Relaxed structures: Pb2O3

Films of Pb2O3 with (010) faces were cut to different thicknesses. Each has the bulk's composition, and bare surfaces. The in-plane lattice was held at the bulk's, and all atoms relaxed.

Pb2O3 (Cmcm), relaxed in PBEsol (GPAW):
{"group": "Cmcm", "cell": {"a": 3.342, "b": 11.075, "c": 8.157}, "sites": [["O", "4c", 0, 0.0761, 0.75], ["O", "8f", 0, 0.3729, 0.535], ["Pb", "4a", 0, 0, 0], ["Pb", "4c", 0, 0.2719, 0.25]]}

The (010) surface of Pb2O3 (Cmcm), 5.5 Å film, relaxed in PBEsol (GPAW):
10
Lattice="8.1572 0 0 0 3.3426 0 0 0 18.0896" pbc="T T F"
Pb 6.118 0 6.667
O 0.118 0 7.645
O 3.96 0 7.645
O 6.118 1.671 8.2
Pb 0 1.671 9.045
Pb 4.079 1.671 9.045
O 2.039 1.671 9.89
O 4.197 0 10.444
O 8.039 0 10.444
Pb 2.039 0 11.422

The (010) surface of Pb2O3 (Cmcm), 11.1 Å film, relaxed in PBEsol (GPAW):
20
Lattice="8.1572 0 0 0 3.3426 0 0 0 23.6295" pbc="T T F"
Pb 6.118 0 6.707
O 0.152 0 7.659
O 3.927 0 7.659
O 6.118 1.671 8.225
Pb 0.051 1.671 9.043
Pb 4.027 1.671 9.043
O 2.039 1.671 9.916
O 4.355 0 10.467
O 7.881 0 10.467
Pb 2.039 0 11.635
Pb 6.118 1.671 11.995
O 0.277 1.671 13.162
O 3.802 1.671 13.162
O 6.118 0 13.713
Pb 4.13 0 14.587
Pb 8.106 0 14.587
O 2.039 0 15.405
O 4.23 1.671 15.97
O 8.005 1.671 15.97
Pb 2.039 1.671 16.922

The (010) surface of Pb2O3 (Cmcm), 16.6 Å film, relaxed in PBEsol (GPAW):
30
Lattice="8.1572 0 0 0 3.3426 0 0 0 29.1695" pbc="T T F"
Pb 6.118 0 6.698
O 0.148 0 7.654
O 3.931 0 7.654
O 6.118 1.671 8.216
Pb 0.045 1.671 9.038
Pb 4.034 1.671 9.038
O 2.039 1.671 9.903
O 4.345 0 10.464
O 7.891 0 10.464
Pb 2.039 0 11.605
Pb 6.118 1.671 12.042
O 0.295 1.671 13.177
O 3.784 1.671 13.177
O 6.118 0 13.736
Pb 0 0 14.585
Pb 4.079 0 14.585
O 2.039 0 15.433
O 4.373 1.671 15.992
O 7.862 1.671 15.992
Pb 2.039 1.671 17.128
Pb 6.118 0 17.564
O 0.266 0 18.706
O 3.812 0 18.706
O 6.118 1.671 19.267
Pb 4.124 1.671 20.131
Pb 8.112 1.671 20.131
O 2.039 1.671 20.953
O 4.226 0 21.515
O 8.01 0 21.515
Pb 2.039 0 22.472

The (010) surface of Pb2O3 (Cmcm), 22.2 Å film, relaxed in PBEsol (GPAW):
40
Lattice="8.1572 0 0 0 3.3426 0 0 0 34.7094" pbc="T T F"
Pb 6.118 0 6.698
O 0.148 0 7.654
O 3.931 0 7.654
O 6.118 1.671 8.216
Pb 0.046 1.671 9.038
Pb 4.033 1.671 9.038
O 2.039 1.671 9.903
O 4.345 0 10.463
O 7.89 0 10.463
Pb 2.039 0 11.607
Pb 6.118 1.671 12.033
O 0.292 1.671 13.174
O 3.787 1.671 13.174
O 6.118 0 13.73
Pb 4.085 0 14.582
Pb 8.151 0 14.582
O 2.039 0 15.42
O 4.366 1.671 15.989
O 7.87 1.671 15.989
Pb 2.039 1.671 17.101
Pb 6.118 0 17.609
O 0.287 0 18.72
O 3.791 0 18.72
O 6.118 1.671 19.289
Pb 0.006 1.671 20.128
Pb 4.072 1.671 20.128
O 2.039 1.671 20.98
O 4.371 0 21.536
O 7.865 0 21.536
Pb 2.039 0 22.676
Pb 6.118 1.671 23.103
O 0.267 1.671 24.247
O 3.812 1.671 24.247
O 6.118 0 24.806
Pb 4.124 0 25.672
Pb 8.111 0 25.672
O 2.039 0 26.493
O 4.227 1.671 27.056
O 8.009 1.671 27.056
Pb 2.039 1.671 28.012
